Relaxed structures: CaLaCu

In CaLaCu, every Ca atom was replaced by Sr or Y. Each began in the structure of CaLaCu, and the atoms and the lattice relaxed within its symmetry.

CaLaCu (Cmcm), relaxed in r2SCAN (our DFT code):
{"group": "Cmcm", "cell": {"a": 3.909, "b": 21.231, "c": 4.482}, "sites": [["Ca", "4c", 0, 0.1922, 0.75], ["Cu", "4c", 0, 0.0352, 0.75], ["La", "4c", 0, 0.4271, 0.75]]}

CaLaCu (Cmcm), relaxed in HSE12 (our DFT code):
{"group": "Cmcm", "cell": {"a": 3.889, "b": 21.039, "c": 4.649}, "sites": [["Ca", "4c", 0, 0.1929, 0.75], ["Cu", "4c", 0, 0.0351, 0.75], ["La", "4c", 0, 0.4262, 0.75]]}

CaLaCu (Cmcm), relaxed in WC (SIESTA):
{"group": "Cmcm", "cell": {"a": 3.893, "b": 20.044, "c": 4.389}, "sites": [["Ca", "4c", 0, 0.1932, 0.75], ["Cu", "4c", 0, 0.0357, 0.75], ["La", "4c", 0, 0.4229, 0.75]]}

SrLaCu (Cmcm), relaxed in PBEsol (our DFT code):
{"group": "Cmcm", "cell": {"a": 3.948, "b": 22.802, "c": 4.375}, "sites": [["Cu", "4c", 0, 0.0317, 0.75], ["La", "4c", 0, 0.4341, 0.75], ["Sr", "4c", 0, 0.1843, 0.75]]}

SrLaCu (Cmcm), relaxed in HSE06 (our DFT code):
{"group": "Cmcm", "cell": {"a": 4.013, "b": 23.491, "c": 4.56}, "sites": [["Cu", "4c", 0, 0.0318, 0.75], ["La", "4c", 0, 0.4359, 0.75], ["Sr", "4c", 0, 0.1835, 0.75]]}

YLaCu (Cmcm), relaxed in PBEsol (our DFT code):
{"group": "Cmcm", "cell": {"a": 3.792, "b": 18.059, "c": 4.565}, "sites": [["Cu", "4c", 0, 0.0372, 0.75], ["La", "4c", 0, 0.4113, 0.75], ["Y", "4c", 0, 0.2023, 0.75]]}

YLaCu (Cmcm), relaxed in HSE06 (our DFT code):
{"group": "Cmcm", "cell": {"a": 3.957, "b": 18.688, "c": 4.638}, "sites": [["Cu", "4c", 0, 0.0363, 0.75], ["La", "4c", 0, 0.4141, 0.75], ["Y", "4c", 0, 0.201, 0.75]]}

YLaCu (Cmcm), relaxed in HSE12 (our DFT code):
{"group": "Cmcm", "cell": {"a": 3.952, "b": 18.725, "c": 4.678}, "sites": [["Cu", "4c", 0, 0.036, 0.75], ["La", "4c", 0, 0.4148, 0.75], ["Y", "4c", 0, 0.2009, 0.75]]}

YLaCu (Cmcm), relaxed in WC (SIESTA):
{"group": "Cmcm", "cell": {"a": 3.815, "b": 18.142, "c": 4.49}, "sites": [["Cu", "4c", 0, 0.0372, 0.75], ["La", "4c", 0, 0.411, 0.75], ["Y", "4c", 0, 0.2024, 0.75]]}
